Relaxed structures: Ga5PSb4

The amount of Ge in Ga5PSb4 was varied, by putting it in place of one Ga atom (site 3 of 5) in cells of 30 and 10 atoms. In each cell the atoms and the lattice relaxed.

Ga5PSb4 (R3m), relaxed in TPSS (VASP):
{"group": "R3m", "cell": {"a": 4.274, "c": 52.305}, "sites": [["Ga", "3a", 0, 0, 0.0043], ["Ga", "3a", 0, 0, 0.1999], ["Ga", "3a", 0, 0, 0.3957], ["Ga", "3a", 0, 0, 0.602], ["Ga", "3a", 0, 0, 0.7978], ["P", "3a", 0, 0, 0.3502], ["Sb", "3a", 0, 0, 0.149], ["Sb", "3a", 0, 0, 0.5511], ["Sb", "3a", 0, 0, 0.747], ["Sb", "3a", 0, 0, 0.953]]}

Ga5PSb4 (R3m), relaxed in LDA (CP2K):
{"group": "R3m", "cell": {"a": 4.198, "c": 51.383}, "sites": [["Ga", "3a", 0, 0, 0.2022], ["Ga", "3a", 0, 0, 0.398], ["Ga", "3a", 0, 0, 0.6042], ["Ga", "3a", 0, 0, 0.8001], ["Ga", "3a", 0, 0, 0.9958], ["P", "3a", 0, 0, 0.6499], ["Sb", "3a", 0, 0, 0.047], ["Sb", "3a", 0, 0, 0.253], ["Sb", "3a", 0, 0, 0.4489], ["Sb", "3a", 0, 0, 0.851]]}

Ge substituting for Ga (site 3 of 5) in Ga5PSb4 (R3m), 6.67% Ge, relaxed in PBE (VASP):
30
Lattice="6.4794 -3.7409 0.0014 6.4774 3.7374 0.0007 -2.1569 1.2453 17.589" pbc="T T T"
Sb -0.002 0.009 2.447
Sb 4.31 -0.004 2.448
Sb 8.644 -0.006 2.448
Ga 6.477 -1.234 3.364
Ga 4.326 2.487 3.365
Ga 8.624 2.485 3.364
Sb 6.48 -1.276 6.075
Sb 2.185 -1.235 6.074
Sb 4.294 2.506 6.076
Ge 6.478 1.245 7.049
Ga 4.32 -2.492 7.087
Ga 2.158 1.245 7.086
Sb 4.322 -2.495 9.76
Sb 2.161 1.245 9.759
Sb 6.481 1.243 9.778
Ga 0.001 0.012 10.705
Ga 4.309 -0.008 10.706
Ga 8.653 -0.011 10.707
Sb 4.327 -0.002 13.38
Sb 8.64 -0.004 13.381
Sb 6.483 3.731 13.38
Ga 6.484 -1.253 14.321
Ga 2.166 -1.249 14.321
Ga 4.321 2.49 14.322
P 6.482 -1.252 16.705
P 2.165 -1.247 16.704
P 4.32 2.491 16.707
Ga 4.322 -2.494 17.308
Ga 2.16 1.244 17.307
Ga 6.482 1.242 17.308

Ge substituting for Ga (site 3 of 5) in Ga5PSb4 (R3m), 6.67% Ge, relaxed in LDA (CP2K):
30
Lattice="6.3215 -3.6497 0.0008 6.3199 3.6469 0.0004 -2.1054 1.2156 17.1442" pbc="T T T"
Sb -0.001 0.008 2.387
Sb 4.206 -0.004 2.387
Sb 8.433 -0.005 2.386
Ga 6.32 -1.205 3.281
Ga 4.221 2.427 3.282
Ga 8.416 2.425 3.281
Sb 2.136 -1.203 5.92
Sb 6.324 -1.249 5.92
Sb 4.186 2.447 5.921
Ga 4.216 -2.432 6.904
Ga 2.106 1.214 6.903
Ge 6.32 1.215 6.864
Sb 4.216 -2.434 9.51
Sb 2.109 1.215 9.51
Sb 6.323 1.213 9.528
Ga 0.002 0.011 10.43
Ga 4.205 -0.008 10.431
Ga 8.441 -0.01 10.432
Sb 4.219 0 13.04
Sb 8.427 -0.002 13.04
Sb 6.322 3.642 13.04
Ga 2.11 -1.217 13.952
Ga 6.322 -1.22 13.953
Ga 4.213 2.431 13.954
P 2.11 -1.216 16.291
P 6.323 -1.22 16.291
P 4.214 2.431 16.293
Ga 4.215 -2.433 16.875
Ga 2.107 1.215 16.874
Ga 6.323 1.213 16.874

Ge substituting for Ga (site 3 of 5) in Ga5PSb4 (R3m), 20% Ge, relaxed in PBE (VASP):
10
Lattice="-4.3291 0 0 2.1646 -3.7491 0 2.1646 1.2497 17.7994" pbc="T T T"
Sb 0 0 2.442
Ga -2.165 -1.25 3.351
Sb -2.165 -1.25 6.078
Ge 0 -2.499 7.164
Sb 0 -2.499 9.943
Ga 0 0 10.89
Sb 0 0 13.566
Ga 2.165 -1.25 14.509
P 2.165 -1.25 16.896
Ga 0 -2.499 17.507

Ge substituting for Ga (site 3 of 5) in Ga5PSb4 (R3m), 20% Ge, relaxed in TPSS (VASP):
10
Lattice="-4.2858 0 0 2.1429 -3.7116 0 2.1429 1.2372 17.7343" pbc="T T T"
Sb 0 0 2.423
Ga -2.143 -1.237 3.332
Sb -2.143 -1.237 6.029
Ge 0 -2.474 7.14
Sb 0 -2.474 9.925
Ga 0 0 10.866
Sb 0 0 13.519
Ga 2.143 -1.237 14.458
P 2.143 -1.237 16.833
Ga 0 -2.474 17.447

Ge substituting for Ga (site 3 of 5) in Ga5PSb4 (R3m), 20% Ge, relaxed in LDA (CP2K):
10
Lattice="-4.2161 0 0 2.1081 -3.6513 0 2.1081 1.2171 17.3667" pbc="T T T"
Sb 0 0 2.378
Ga -2.108 -1.217 3.272
Sb -2.108 -1.217 5.924
Ge 0 -2.434 6.995
Sb 0 -2.434 9.704
Ga 0 0 10.624
Sb 0 0 13.233
Ga 2.108 -1.217 14.151
P 2.108 -1.217 16.493
Ga 0 -2.434 17.083
